Relaxed structures: Nb2Tl

In Nb2Tl, every Nb atom was replaced by Ti, V, Zr or Ta. Each began in the structure of Nb2Tl, and the atoms and the lattice relaxed within its symmetry.

Nb2Tl (I4/mmm), relaxed in optB88-vdW (VASP):
{"group": "I4/mmm", "cell": {"a": 3.536, "c": 9.609}, "sites": [["Nb", "4e", 0, 0, 0.3176], ["Tl", "2a", 0, 0, 0]]}

Nb2Tl (I4/mmm), relaxed in rSCAN (VASP):
{"group": "I4/mmm", "cell": {"a": 3.514, "c": 9.558}, "sites": [["Nb", "4e", 0, 0, 0.3175], ["Tl", "2a", 0, 0, 0]]}

Nb2Tl (I4/mmm), relaxed in MS1 (VASP):
{"group": "I4/mmm", "cell": {"a": 3.508, "c": 9.456}, "sites": [["Nb", "4e", 0, 0, 0.3194], ["Tl", "2a", 0, 0, 0]]}

Nb2Tl (I4/mmm), relaxed in HISS (our DFT code):
{"group": "I4/mmm", "cell": {"a": 3.49, "c": 9.531}, "sites": [["Nb", "4e", 0, 0, 0.3176], ["Tl", "2a", 0, 0, 0]]}

Ti2Tl (I4/mmm), relaxed in r2SCAN (our DFT code):
{"group": "I4/mmm", "cell": {"a": 3.384, "c": 9.767}, "sites": [["Ti", "4e", 0, 0, 0.3258], ["Tl", "2a", 0, 0, 0]]}

Ti2Tl (I4/mmm), relaxed in PBEsol (our DFT code):
{"group": "I4/mmm", "cell": {"a": 3.363, "c": 9.646}, "sites": [["Ti", "4e", 0, 0, 0.3252], ["Tl", "2a", 0, 0, 0]]}

Ti2Tl (I4/mmm), relaxed in optB88-vdW (VASP):
{"group": "I4/mmm", "cell": {"a": 3.388, "c": 9.813}, "sites": [["Ti", "4e", 0, 0, 0.324], ["Tl", "2a", 0, 0, 0]]}

Ti2Tl (I4/mmm), relaxed in rSCAN (VASP):
{"group": "I4/mmm", "cell": {"a": 3.38, "c": 9.811}, "sites": [["Ti", "4e", 0, 0, 0.3254], ["Tl", "2a", 0, 0, 0]]}

Ti2Tl (I4/mmm), relaxed in MS1 (VASP):
{"group": "I4/mmm", "cell": {"a": 3.375, "c": 9.824}, "sites": [["Ti", "4e", 0, 0, 0.3267], ["Tl", "2a", 0, 0, 0]]}

Ti2Tl (I4/mmm), relaxed in HSE06 (our DFT code):
{"group": "I4/mmm", "cell": {"a": 3.346, "c": 9.896}, "sites": [["Ti", "4e", 0, 0, 0.3258], ["Tl", "2a", 0, 0, 0]]}

Ti2Tl (I4/mmm), relaxed in HISS (our DFT code):
{"group": "I4/mmm", "cell": {"a": 3.328, "c": 9.88}, "sites": [["Ti", "4e", 0, 0, 0.326], ["Tl", "2a", 0, 0, 0]]}

V2Tl (I4/mmm), relaxed in PBEsol (our DFT code):
{"group": "I4/mmm", "cell": {"a": 3.196, "c": 9.353}, "sites": [["Tl", "2a", 0, 0, 0], ["V", "4e", 0, 0, 0.3065]]}

V2Tl (I4/mmm), relaxed in optB88-vdW (VASP):
{"group": "I4/mmm", "cell": {"a": 3.228, "c": 9.544}, "sites": [["Tl", "2a", 0, 0, 0], ["V", "4e", 0, 0, 0.3052]]}

V2Tl (I4/mmm), relaxed in rSCAN (VASP):
{"group": "I4/mmm", "cell": {"a": 3.215, "c": 9.435}, "sites": [["Tl", "2a", 0, 0, 0], ["V", "4e", 0, 0, 0.3066]]}

V2Tl (I4/mmm), relaxed in MS1 (VASP):
{"group": "I4/mmm", "cell": {"a": 3.224, "c": 9.334}, "sites": [["Tl", "2a", 0, 0, 0], ["V", "4e", 0, 0, 0.3091]]}

V2Tl (I4/mmm), relaxed in HSE06 (our DFT code):
{"group": "I4/mmm", "cell": {"a": 3.187, "c": 9.481}, "sites": [["Tl", "2a", 0, 0, 0], ["V", "4e", 0, 0, 0.306]]}

V2Tl (I4/mmm), relaxed in HISS (our DFT code):
{"group": "I4/mmm", "cell": {"a": 3.168, "c": 9.47}, "sites": [["Tl", "2a", 0, 0, 0], ["V", "4e", 0, 0, 0.3063]]}

Zr2Tl (I4/mmm), relaxed in PBEsol (our DFT code):
{"group": "I4/mmm", "cell": {"a": 3.662, "c": 9.892}, "sites": [["Tl", "2a", 0, 0, 0], ["Zr", "4e", 0, 0, 0.3344]]}

Zr2Tl (I4/mmm), relaxed in optB88-vdW (VASP):
{"group": "I4/mmm", "cell": {"a": 3.674, "c": 10.19}, "sites": [["Tl", "2a", 0, 0, 0], ["Zr", "4e", 0, 0, 0.3334]]}

Zr2Tl (I4/mmm), relaxed in rSCAN (VASP):
{"group": "I4/mmm", "cell": {"a": 3.624, "c": 10.52}, "sites": [["Tl", "2a", 0, 0, 0], ["Zr", "4e", 0, 0, 0.3344]]}

Zr2Tl (I4/mmm), relaxed in MS1 (VASP):
{"group": "I4/mmm", "cell": {"a": 3.61, "c": 10.551}, "sites": [["Tl", "2a", 0, 0, 0], ["Zr", "4e", 0, 0, 0.3352]]}

Zr2Tl (I4/mmm), relaxed in HSE06 (our DFT code):
{"group": "I4/mmm", "cell": {"a": 3.586, "c": 10.713}, "sites": [["Tl", "2a", 0, 0, 0], ["Zr", "4e", 0, 0, 0.3343]]}

Zr2Tl (I4/mmm), relaxed in HISS (our DFT code):
{"group": "I4/mmm", "cell": {"a": 3.571, "c": 10.769}, "sites": [["Tl", "2a", 0, 0, 0], ["Zr", "4e", 0, 0, 0.335]]}

Ta2Tl (I4/mmm), relaxed in r2SCAN (our DFT code):
{"group": "I4/mmm", "cell": {"a": 3.511, "c": 9.481}, "sites": [["Ta", "4e", 0, 0, 0.3186], ["Tl", "2a", 0, 0, 0]]}

Ta2Tl (I4/mmm), relaxed in PBEsol (our DFT code):
{"group": "I4/mmm", "cell": {"a": 3.491, "c": 9.401}, "sites": [["Ta", "4e", 0, 0, 0.3193], ["Tl", "2a", 0, 0, 0]]}

Ta2Tl (I4/mmm), relaxed in optB88-vdW (VASP):
{"group": "I4/mmm", "cell": {"a": 3.527, "c": 9.58}, "sites": [["Ta", "4e", 0, 0, 0.3174], ["Tl", "2a", 0, 0, 0]]}

Ta2Tl (I4/mmm), relaxed in rSCAN (VASP):
{"group": "I4/mmm", "cell": {"a": 3.511, "c": 9.518}, "sites": [["Ta", "4e", 0, 0, 0.3178], ["Tl", "2a", 0, 0, 0]]}

Ta2Tl (I4/mmm), relaxed in MS1 (VASP):
{"group": "I4/mmm", "cell": {"a": 3.488, "c": 9.44}, "sites": [["Ta", "4e", 0, 0, 0.3181], ["Tl", "2a", 0, 0, 0]]}

Ta2Tl (I4/mmm), relaxed in HSE06 (our DFT code):
{"group": "I4/mmm", "cell": {"a": 3.506, "c": 9.497}, "sites": [["Ta", "4e", 0, 0, 0.3182], ["Tl", "2a", 0, 0, 0]]}

Ta2Tl (I4/mmm), relaxed in HISS (our DFT code):
{"group": "I4/mmm", "cell": {"a": 3.497, "c": 9.459}, "sites": [["Ta", "4e", 0, 0, 0.3186], ["Tl", "2a", 0, 0, 0]]}

V2Tl (I4/mmm), held on the lattice of Nb2Tl, relaxed in r2SCAN (our DFT code):
{"group": "I4/mmm", "cell": {"a": 3.519, "c": 9.535}, "sites": [["Tl", "2a", 0, 0, 0], ["V", "4e", 0, 0, 0.3046]]}

V2Tl (I4/mmm), held on the lattice of Nb2Tl, relaxed in PBEsol (our DFT code):
{"group": "I4/mmm", "cell": {"a": 3.492, "c": 9.435}, "sites": [["Tl", "2a", 0, 0, 0], ["V", "4e", 0, 0, 0.3048]]}

V2Tl (I4/mmm), held on the lattice of Nb2Tl, relaxed in optB88-vdW (VASP):
{"group": "I4/mmm", "cell": {"a": 3.536, "c": 9.609}, "sites": [["Tl", "2a", 0, 0, 0], ["V", "4e", 0, 0, 0.3025]]}

V2Tl (I4/mmm), held on the lattice of Nb2Tl, relaxed in rSCAN (VASP):
{"group": "I4/mmm", "cell": {"a": 3.514, "c": 9.558}, "sites": [["Tl", "2a", 0, 0, 0], ["V", "4e", 0, 0, 0.3038]]}

V2Tl (I4/mmm), held on the lattice of Nb2Tl, relaxed in MS1 (VASP):
{"group": "I4/mmm", "cell": {"a": 3.508, "c": 9.455}, "sites": [["Tl", "2a", 0, 0, 0], ["V", "4e", 0, 0, 0.3054]]}

V2Tl (I4/mmm), held on the lattice of Nb2Tl, relaxed in HSE06 (our DFT code):
{"group": "I4/mmm", "cell": {"a": 3.497, "c": 9.566}, "sites": [["Tl", "2a", 0, 0, 0], ["V", "4e", 0, 0, 0.3033]]}

V2Tl (I4/mmm), held on the lattice of Nb2Tl, relaxed in HISS (our DFT code):
{"group": "I4/mmm", "cell": {"a": 3.491, "c": 9.532}, "sites": [["Tl", "2a", 0, 0, 0], ["V", "4e", 0, 0, 0.2928]]}
